Relaxed structures: MoSn2S4Se2

In MoSn2S4Se2, every Mo atom was replaced by Ti, Ta or W. Each began in the structure of MoSn2S4Se2, and the atoms and the lattice relaxed within its symmetry.

TiSn2S4Se2 (C2/m), relaxed in r2SCAN+rVV10 (VASP):
{"group": "C2/m", "cell": {"a": 19.139, "b": 3.629, "c": 5.993, "beta": 91.68}, "sites": [["S", "4i", 0.0532, 0, 0.2253], ["S", "4i", 0.2214, 0.5, 0.2415], ["Se", "4i", 0.1047, 0.5, 0.731], ["Sn", "4i", 0.1659, 0, 0.9955], ["Ti", "2b", 0, 0.5, 0]]}

TiSn2S4Se2 (C2/m), relaxed in rev-vdW-DF2 (VASP):
{"group": "C2/m", "cell": {"a": 19.349, "b": 3.635, "c": 5.855, "beta": 91.73}, "sites": [["S", "4i", 0.0525, 0, 0.2311], ["S", "4i", 0.2218, 0.5, 0.2515], ["Se", "4i", 0.1032, 0.5, 0.7229], ["Sn", "4i", 0.166, 0, 0.9962], ["Ti", "2b", 0, 0.5, 0]]}

TaSn2S4Se2 (C2/m), relaxed in r2SCAN+rVV10 (VASP):
{"group": "C2/m", "cell": {"a": 19.71, "b": 3.594, "c": 5.975, "beta": 90.28}, "sites": [["S", "4i", 0.053, 0, 0.7702], ["S", "4i", 0.2217, 0.5, 0.753], ["Se", "4i", 0.1047, 0.5, 0.2627], ["Sn", "4i", 0.1685, 0, 0.9984], ["Ta", "2b", 0, 0.5, 0]]}

TaSn2S4Se2 (C2/m), relaxed in rev-vdW-DF2 (VASP):
{"group": "C2/m", "cell": {"a": 19.884, "b": 3.601, "c": 5.885, "beta": 90.35}, "sites": [["S", "4i", 0.0519, 0, 0.7653], ["S", "4i", 0.2217, 0.5, 0.7449], ["Se", "4i", 0.1036, 0.5, 0.2699], ["Sn", "4i", 0.1687, 0, 0.9985], ["Ta", "2b", 0, 0.5, 0]]}

WSn2S4Se2 (C2/m), unstable to distortion according to a learned potential, relaxed in r2SCAN+rVV10 (VASP):
{"group": "C2/m", "cell": {"a": 19.744, "b": 3.555, "c": 5.847, "beta": 91.09}, "sites": [["S", "4i", 0.0519, 0, 0.7716], ["S", "4i", 0.2222, 0.5, 0.7457], ["Se", "4i", 0.102, 0.5, 0.263], ["Sn", "4i", 0.1685, 0, 0.9939], ["W", "2b", 0, 0.5, 0]]}

WSn2S4Se2 (C2/m), unstable to distortion according to a learned potential, relaxed in rev-vdW-DF2 (VASP):
{"group": "C2/m", "cell": {"a": 19.994, "b": 3.556, "c": 5.733, "beta": 91.4}, "sites": [["S", "4i", 0.051, 0, 0.7669], ["S", "4i", 0.2217, 0.5, 0.736], ["Se", "4i", 0.1003, 0.5, 0.2736], ["Sn", "4i", 0.169, 0, 0.9965], ["W", "2b", 0, 0.5, 0]]}
